Relaxed structures: Sn3C2Ge

A uniaxial stress strained Sn3C2Ge along [110]. Positive strain is tensile. Indices refer to the conventional cell of the ordered crystal (I-4m2). The atoms and the rest of the lattice relaxed, so that the only stress is the imposed one.

Sn3C2Ge (I-4m2), relaxed in PBE (GPAW):
{"group": "I-4m2", "cell": {"a": 3.841, "c": 16.459}, "sites": [["C", "4e", 0, 0, 0.1781], ["Ge", "2b", 0, 0, 0.5], ["Sn", "2d", 0, 0.5, 0.75], ["Sn", "4f", 0, 0.5, 0.1039]]}

Sn3C2Ge (I-4m2), relaxed in PBEsol (VASP):
{"group": "I-4m2", "cell": {"a": 3.812, "c": 16.281}, "sites": [["C", "4e", 0, 0, 0.1782], ["Ge", "2b", 0, 0, 0.5], ["Sn", "2d", 0, 0.5, 0.75], ["Sn", "4f", 0, 0.5, 0.1038]]}

Sn3C2Ge (I-4m2), relaxed in RPBE (SIESTA):
{"group": "I-4m2", "cell": {"a": 3.909, "c": 16.797}, "sites": [["C", "4e", 0, 0, 0.1779], ["Ge", "2b", 0, 0, 0.5], ["Sn", "2d", 0, 0.5, 0.75], ["Sn", "4f", 0, 0.5, 0.1036]]}

Sn3C2Ge (I-4m2), -0.75% uniaxial strain along [110], relaxed in PBE (GPAW):
{"group": "F222", "cell": {"a": 5.391, "b": 5.443, "c": 16.503}, "sites": [["C", "8g", 0, 0, 0.178], ["Ge", "4b", 0, 0, 0.5], ["Sn", "4d", 0.25, 0.25, 0.75], ["Sn", "8h", 0.25, 0.25, 0.1038]]}

Sn3C2Ge (I-4m2), -0.75% uniaxial strain along [110], relaxed in PBEsol (VASP):
{"group": "F222", "cell": {"a": 5.351, "b": 5.403, "c": 16.327}, "sites": [["C", "8g", 0, 0, 0.1781], ["Ge", "4b", 0, 0, 0.5], ["Sn", "4d", 0.25, 0.25, 0.75], ["Sn", "8h", 0.25, 0.25, 0.1038]]}

Sn3C2Ge (I-4m2), -0.75% uniaxial strain along [110], relaxed in RPBE (SIESTA):
{"group": "F222", "cell": {"a": 5.486, "b": 5.538, "c": 16.843}, "sites": [["C", "8g", 0, 0, 0.1778], ["Ge", "4b", 0, 0, 0.5], ["Sn", "4d", 0.25, 0.25, 0.75], ["Sn", "8h", 0.25, 0.25, 0.1036]]}

Sn3C2Ge (I-4m2), +0.75% uniaxial strain along [110], relaxed in PBE (GPAW):
{"group": "F222", "cell": {"a": 5.42, "b": 5.472, "c": 16.416}, "sites": [["C", "8g", 0, 0, 0.1782], ["Ge", "4b", 0, 0, 0.5], ["Sn", "4c", 0.25, 0.25, 0.25], ["Sn", "8h", 0.25, 0.25, 0.6039]]}

Sn3C2Ge (I-4m2), +0.75% uniaxial strain along [110], relaxed in PBEsol (VASP):
{"group": "F222", "cell": {"a": 5.379, "b": 5.432, "c": 16.236}, "sites": [["C", "8g", 0, 0, 0.1782], ["Ge", "4b", 0, 0, 0.5], ["Sn", "4c", 0.25, 0.25, 0.25], ["Sn", "8h", 0.25, 0.25, 0.6039]]}

Sn3C2Ge (I-4m2), +0.75% uniaxial strain along [110], relaxed in RPBE (SIESTA):
{"group": "F222", "cell": {"a": 5.518, "b": 5.569, "c": 16.753}, "sites": [["C", "8g", 0, 0, 0.1779], ["Ge", "4b", 0, 0, 0.5], ["Sn", "4c", 0.25, 0.25, 0.25], ["Sn", "8h", 0.25, 0.25, 0.6036]]}

Sn3C2Ge (I-4m2), +1.5% uniaxial strain along [110], relaxed in PBE (GPAW):
{"group": "F222", "cell": {"a": 5.409, "b": 5.513, "c": 16.375}, "sites": [["C", "8g", 0, 0, 0.1782], ["Ge", "4b", 0, 0, 0.5], ["Sn", "4c", 0.25, 0.25, 0.25], ["Sn", "8h", 0.25, 0.25, 0.6039]]}

Sn3C2Ge (I-4m2), +1.5% uniaxial strain along [110], relaxed in PBEsol (VASP):
{"group": "F222", "cell": {"a": 5.367, "b": 5.472, "c": 16.192}, "sites": [["C", "8g", 0, 0, 0.1783], ["Ge", "4b", 0, 0, 0.5], ["Sn", "4c", 0.25, 0.25, 0.25], ["Sn", "8h", 0.25, 0.25, 0.6039]]}

Sn3C2Ge (I-4m2), +1.5% uniaxial strain along [110], relaxed in RPBE (SIESTA):
{"group": "F222", "cell": {"a": 5.507, "b": 5.61, "c": 16.711}, "sites": [["C", "8g", 0, 0, 0.178], ["Ge", "4b", 0, 0, 0.5], ["Sn", "4c", 0.25, 0.25, 0.25], ["Sn", "8h", 0.25, 0.25, 0.6036]]}

Sn3C2Ge (I-4m2), +1.5% uniaxial strain along [110], other dimensions held, relaxed in PBE (GPAW):
{"group": "F222", "cell": {"a": 5.431, "b": 5.513, "c": 16.459}, "sites": [["C", "8g", 0, 0, 0.1782], ["Ge", "4b", 0, 0, 0.5], ["Sn", "4c", 0.25, 0.25, 0.25], ["Sn", "8h", 0.25, 0.25, 0.6039]]}

Sn3C2Ge (I-4m2), +1.5% uniaxial strain along [110], other dimensions held, relaxed in PBEsol (VASP):
{"group": "F222", "cell": {"a": 5.391, "b": 5.472, "c": 16.281}, "sites": [["C", "8g", 0, 0, 0.1783], ["Ge", "4b", 0, 0, 0.5], ["Sn", "4c", 0.25, 0.25, 0.25], ["Sn", "8h", 0.25, 0.25, 0.6039]]}

Sn3C2Ge (I-4m2), +1.5% uniaxial strain along [110], other dimensions held, relaxed in RPBE (SIESTA):
{"group": "F222", "cell": {"a": 5.528, "b": 5.61, "c": 16.797}, "sites": [["C", "8g", 0, 0, 0.1779], ["Ge", "4b", 0, 0, 0.5], ["Sn", "4c", 0.25, 0.25, 0.25], ["Sn", "8h", 0.25, 0.25, 0.6036]]}
